Crystal record: HfZrSe3Te (P21/m)

The starting structure is that of HfSe2 (P-3m1), with 1/4 of the Se replaced by Te and 1/2 of the Hf replaced by Zr in one ordered arrangement.

Method
VASP relaxed the cell in PBE+D3(BJ), with PBE PAW potentials (Se, Zr_sv, Te, Hf_pv), a 450 eV cutoff, Gaussian smearing of 0.1 eV.

Computing times, on virtual CPUs of a shared server
Method | k-points | One run
PBE+D3(BJ) (VASP) | 4×8×4 | 5.1 min on 2 CPUs
One run is the wall time to compute the 12-atom cell from scratch, at fixed geometry with those k-points, plus any analysis of its bands, orbitals and charges, which differs between methods.

The density of states is a broadened average over interpolated bands, and can be 20% or more from the value at the Fermi level itself.

Properties
Method | Formation energy (eV/atom) | Volume per atom (Å³) | Density of states within 0.4 eV of E_F (states/eV per atom)
PBE+D3(BJ) | −1.205 | 25.50 | 0.20

It has no band gap in PBE+D3(BJ).

Structure
Monoclinic, P21/m (No. 11), with a = 9.030 Å, b = 3.754 Å, c = 9.035 Å, β = 92.6°
Se 2e (0.421, 1/4, 0.335), 2e (0.330, 1/4, 0.914), 2e (0.082, 3/4, 0.162)
Zr 2e (0.378, 3/4, 0.124)
Te 2e (0.815, 1/4, 0.397)
Hf 2e (0.131, 1/4, 0.365)